Relaxed structures: LiCuGa2S4

One point defect at a time was put into LiCuGa2S4: Ga vacancy; Cu-on-Ga antisite; Cu-on-Li antisite. The perfect cell has 32 atoms. Its lattice was held, and the atoms relaxed.

LiCuGa2S4 (I-42m), relaxed in PBEsol (GPAW):
{"group": "I-42m", "cell": {"a": 5.264, "c": 11.038}, "sites": [["Cu", "2a", 0, 0, 0], ["Ga", "4d", 0, 0.5, 0.25], ["Li", "2b", 0, 0, 0.5], ["S", "8i", 0.2432, 0.2432, 0.8747]]}

A neutral Ga vacancy in LiCuGa2S4 (I-42m), 32-atom cell, spin-polarized, relaxed in PBEsol (GPAW):
{"group": "I-4", "cell": {"a": 7.444, "c": 22.077}, "sites": [["Cu", "8g", 0.2371, 0.2449, 0.629], ["Ga", "2a", 0, 0, 0], ["Ga", "2b", 0, 0, 0.5], ["Ga", "2c", 0, 0.5, 0.25], ["Ga", "4e", 0, 0, 0.2527], ["Ga", "4f", 0, 0.5, 0.0006], ["Li", "8g", 0.2328, 0.7455, 0.629], ["S", "8g", 0.0047, 0.7513, 0.4367], ["S", "8g", 0.0071, 0.2507, 0.187], ["S", "8g", 0.0107, 0.7492, 0.9375], ["S", "8g", 0.0163, 0.2627, 0.6961]]}

A neutral Cu-on-Ga antisite in LiCuGa2S4 (I-42m), 32-atom cell, spin-polarized, relaxed in PBEsol (GPAW):
{"group": "I-4", "cell": {"a": 7.444, "c": 22.077}, "sites": [["Cu", "2b", 0, 0, 0.5], ["Cu", "8g", 0.245, 0.7467, 0.3765], ["Ga", "2a", 0, 0, 0], ["Ga", "2c", 0, 0.5, 0.25], ["Ga", "2d", 0, 0.5, 0.75], ["Ga", "4e", 0, 0, 0.2504], ["Ga", "4f", 0, 0.5, 0.0023], ["Li", "8g", 0.2446, 0.2488, 0.3769], ["S", "8g", 0.0054, 0.2498, 0.1877], ["S", "8g", 0.0077, 0.7495, 0.9379], ["S", "8g", 0.0088, 0.2504, 0.6872], ["S", "8g", 0.01, 0.7544, 0.4398]]}

A neutral Cu-on-Li antisite in LiCuGa2S4 (I-42m), 32-atom cell, relaxed in PBEsol (GPAW):
{"group": "I-4m2", "cell": {"a": 7.444, "c": 22.077}, "sites": [["Cu", "2b", 0, 0, 0.5], ["Cu", "4e", 0, 0, 0.2487], ["Cu", "4f", 0, 0.5, 0.0004], ["Ga", "16j", 0.2485, 0.2487, 0.624], ["Li", "2a", 0, 0, 0], ["Li", "2c", 0, 0.5, 0.25], ["Li", "2d", 0, 0.5, 0.75], ["S", "8i", 0, 0.2416, 0.6871], ["S", "8i", 0, 0.2447, 0.186], ["S", "8i", 0, 0.2503, 0.4402], ["S", "8i", 0, 0.2572, 0.9377]]}
